Relaxed structures: Nb2CN

Films of Nb2CN with (11-20) faces were cut to different thicknesses. Each has the bulk's composition, and bare surfaces. Indices refer to the conventional cell of the ordered crystal (R-3m). On the cubic axes of the simpler crystal in which C and N aren't told apart, (11-20) is of the type {110}. The in-plane lattice was held at the bulk's, and all atoms relaxed.

The (11-20) surface of Nb2CN (R-3m), 4.7 Å film, relaxed in PBE:
12
Lattice="5.4785 0 0 -1.8164 5.153 0 0 0 16.1545" pbc="T T F"
C 2.739 0 6.489
N -0.908 2.576 6.543
Nb 0.872 1.301 6.695
Nb 2.79 3.852 6.695
N 0 0 8.077
Nb 3.625 1.258 8.077
C 1.831 2.576 8.077
Nb 0.037 3.895 8.077
Nb 0.872 1.301 9.459
Nb 2.79 3.852 9.459
N -0.908 2.576 9.612
C 2.739 0 9.665

The (11-20) surface of Nb2CN (R-3m), 4.7 Å film, relaxed in r2SCAN:
12
Lattice="5.4677 -0.0009 0 -1.8136 5.1451 0 0 0 16.1545" pbc="T T F"
C 2.734 0 6.495
N -0.907 2.573 6.567
Nb 0.869 1.291 6.705
Nb 2.785 3.853 6.705
N 0 0 8.077
Nb 3.612 1.259 8.077
C 1.827 2.572 8.077
Nb 0.042 3.886 8.077
Nb 0.869 1.291 9.449
Nb 2.785 3.853 9.449
N -0.907 2.573 9.587
C 2.734 0 9.66

The (11-20) surface of Nb2CN (R-3m), 6.3 Å film, relaxed in PBE:
16
Lattice="5.4785 0 0 -1.8164 5.153 0 0 0 17.7317" pbc="T T F"
C 2.739 0 6.483
N -0.908 2.576 6.529
Nb 0.848 1.307 6.715
Nb 2.814 3.846 6.715
N 0 0 8.049
Nb 3.588 1.273 7.951
Nb 0.074 3.88 7.951
C 1.831 2.576 8.067
C 2.739 0 9.665
N -0.908 2.576 9.683
Nb 0.982 1.304 9.781
Nb 2.68 3.849 9.781
Nb 3.722 1.269 11.017
Nb -0.06 3.884 11.017
N 0 0 11.202
C 1.831 2.576 11.249

The (11-20) surface of Nb2CN (R-3m), 6.3 Å film, relaxed in r2SCAN:
16
Lattice="5.4677 -0.0009 0 -1.8136 5.1451 0 0 0 17.7317" pbc="T T F"
C 2.734 0 6.486
N -0.907 2.573 6.555
Nb 0.845 1.297 6.717
Nb 2.809 3.847 6.717
Nb 3.568 1.274 7.951
Nb 0.086 3.87 7.951
N 0 0 8.051
C 1.827 2.572 8.058
C 2.734 0 9.674
N -0.907 2.573 9.68
Nb 0.993 1.297 9.781
Nb 2.661 3.847 9.781
Nb 3.716 1.274 11.015
Nb -0.062 3.87 11.015
N 0 0 11.177
C 1.827 2.572 11.246

The (11-20) surface of Nb2CN (R-3m), 7.9 Å film, relaxed in PBE:
20
Lattice="5.4785 0 0 -1.8164 5.153 0 0 0 19.309" pbc="T T F"
C 2.739 0 6.534
N -0.908 2.576 6.452
Nb 0.796 1.341 6.702
Nb 2.866 3.812 6.702
Nb 3.617 1.274 7.921
Nb 0.045 3.879 7.921
N 0 0 8.094
C 1.831 2.576 8.063
C 2.739 0 9.654
Nb 1.021 1.28 9.654
N -0.908 2.576 9.654
Nb 2.641 3.873 9.654
N 0 0 11.215
C 1.831 2.576 11.246
Nb 3.617 1.274 11.388
Nb 0.045 3.879 11.388
Nb 0.796 1.341 12.607
Nb 2.866 3.812 12.607
C 2.739 0 12.775
N -0.908 2.576 12.857

The (11-20) surface of Nb2CN (R-3m), 7.9 Å film, relaxed in r2SCAN:
20
Lattice="5.4677 -0.0009 0 -1.8136 5.1451 0 0 0 19.309" pbc="T T F"
N -0.907 2.573 6.458
C 2.734 0 6.551
Nb 0.779 1.345 6.708
Nb 2.875 3.799 6.708
Nb 3.61 1.273 7.917
Nb 0.044 3.871 7.917
N 0 0 8.103
C 1.827 2.572 8.065
C 2.734 0 9.654
Nb 1.03 1.277 9.654
N -0.907 2.573 9.654
Nb 2.624 3.867 9.654
N 0 0 11.206
C 1.827 2.572 11.244
Nb 3.61 1.273 11.392
Nb 0.044 3.871 11.392
Nb 0.779 1.345 12.601
Nb 2.875 3.799 12.601
C 2.734 0 12.758
N -0.907 2.573 12.851

The (11-20) surface of Nb2CN (R-3m), 9.5 Å film, relaxed in PBE:
24
Lattice="5.4785 0 0 -1.8164 5.153 0 0 0 20.8862" pbc="T T F"
C 2.739 0 6.549
N -0.908 2.576 6.503
Nb 0.812 1.325 6.726
Nb 2.85 3.828 6.726
Nb 3.601 1.264 7.952
C 1.831 2.576 8.034
Nb 0.061 3.889 7.952
N 0 0 8.068
Nb 0.99 1.275 9.628
Nb 2.672 3.878 9.628
C 2.739 0 9.655
N -0.908 2.576 9.743
N 0 0 11.143
C 1.831 2.576 11.231
Nb 3.58 1.302 11.259
Nb 0.082 3.851 11.259
N -0.908 2.576 12.818
C 2.739 0 12.852
Nb 0.97 1.313 12.934
Nb 2.693 3.84 12.934
Nb 3.759 1.251 14.16
Nb -0.096 3.902 14.16
C 1.831 2.576 14.337
N 0 0 14.383

The (11-20) surface of Nb2CN (R-3m), 9.5 Å film, relaxed in r2SCAN:
24
Lattice="5.4677 -0.0009 0 -1.8136 5.1451 0 0 0 20.8862" pbc="T T F"
N -0.907 2.573 6.519
C 2.734 0 6.567
Nb 0.799 1.325 6.736
Nb 2.855 3.819 6.736
Nb 3.589 1.261 7.941
Nb 0.065 3.884 7.941
C 1.827 2.572 8.032
N 0 0 8.075
Nb 0.995 1.267 9.623
Nb 2.659 3.877 9.623
C 2.734 0 9.654
N -0.907 2.573 9.752
N 0 0 11.134
C 1.827 2.572 11.232
Nb 3.566 1.305 11.263
Nb 0.088 3.84 11.263
N -0.907 2.573 12.811
C 2.734 0 12.854
Nb 0.972 1.311 12.946
Nb 2.682 3.833 12.946
Nb 3.762 1.246 14.151
Nb -0.108 3.898 14.151
C 1.827 2.572 14.32
N 0 0 14.367
